GdNiSi3 (P2/m)

The starting structure is that of ScNiSi3 (Cmmm), with Sc replaced by Gd.

VASP relaxed the atoms and the lattice in PBE+U, with PBE PAW potentials (Si, Ni_pv, Gd), a 520 eV cutoff, Gaussian smearing of 0.1 eV, U = 6 eV on Gd f and 5×5×3 k-points along the computed cell's own vectors. The spins are collinear and spin–orbit coupling is left out, so no moment has an orbital part. An atom's moment is the part within a sphere round it, so the atoms' moments needn't add up to the cell's. In a test, a search of spin orders like the one below ended with antiparallel spins for three in four known antiferromagnets, and with parallel ones for seven in eight ferromagnets.

Computing times, on virtual CPUs of a shared Intel Xeon server
Method | k-points | Work | Runs | Total CPU time
PBE+U (VASP) | 5×5×3 | 1 cell of 20 atoms, relaxed | 9 | 19 h
A total includes any relaxation, mostly from another method's geometry, and further runs for band edges, spin states, other properties or references, whose cells and meshes can differ.

The relaxed crystal lies within 0.1 Å of the higher symmetry Cmmm. In a test of crystals so near a higher symmetry, about one in twenty had stopped over 1 meV per atom short of its minimum. The PBE+U formation energy is against the pure elements, each relaxed by the same method, and has no fitted corrections. In a test on known compounds, such values lay typically 0.05 eV per atom from measured enthalpies, and over 0.18 in one case of ten. It doesn't show whether the crystal is stable against other compounds.

Net spin moment of the 20-atom cell: PBE+U gives 0.00 μB
Formation energy: PBE+U gives −0.665 eV/atom
Volume: PBE+U gives 16.67 Å³ per atom

In PBE+U the state given has antiparallel spins that cancel, and no gap or one of under 0.1 eV. Its spins started with sizes of 7 μB on Gd. The cell was doubled to hold this order. The crystal was first relaxed from a start with the spin of Gd opposed to those of the 3d metals, and two other patterns of signs were then tried at that geometry. The lower lay 5 meV per atom of Gd below the first state, so it was relaxed in its turn and is the one given. The first had parallel spins, with a net moment of 28.28 μB for this cell. So small a difference leaves the true order open. The relaxation kept the symmetry of the atoms and their starting spins. Any distortions of under 0.02 Å were then averaged out. The crystal started in the space group Cmmm and ended in P2/m. That change may belong to this one state at 0 K, and need not be seen in a sample.

The crystal is monoclinic (P2/m). Its 20-atom cell in extended XYZ format, in Å:
20
Lattice="3.9652 0.001 3.9845 -3.9652 -0.001 3.9845 1.98 -10.5494 0" pbc="T T T"
Si 1.982 -4.597 1.992
Si 3.971 -9.371 3.985
Si -0.002 -5.953 5.977
Si 1.974 -1.178 3.985
Si 1.976 -9.37 1.992
Si 0.004 -1.179 5.977
Si 1.982 -4.597 5.977
Si 0.006 -9.372 3.985
Si -0.002 -5.953 1.992
Si -1.991 -1.179 3.985
Si 1.976 -9.37 5.977
Si 0.004 -1.179 1.992
Ni 1.987 -2.31 1.992
Ni -0.007 -8.239 5.977
Ni 1.987 -2.31 5.977
Ni -0.007 -8.239 1.992
Gd 3.964 -3.56 3.985
Gd 1.981 -6.988 3.985
Gd -0.001 -3.561 3.985
Gd -1.984 -6.989 3.985

Spin moments in μB, in the same order of atoms:
PBE+U: 0.00 0.00 0.00 0.00 0.00 0.00 0.00 0.00 0.00 0.00 0.00 0.00 0.00 0.00 0.00 0.00 6.90 6.90 −6.90 −6.90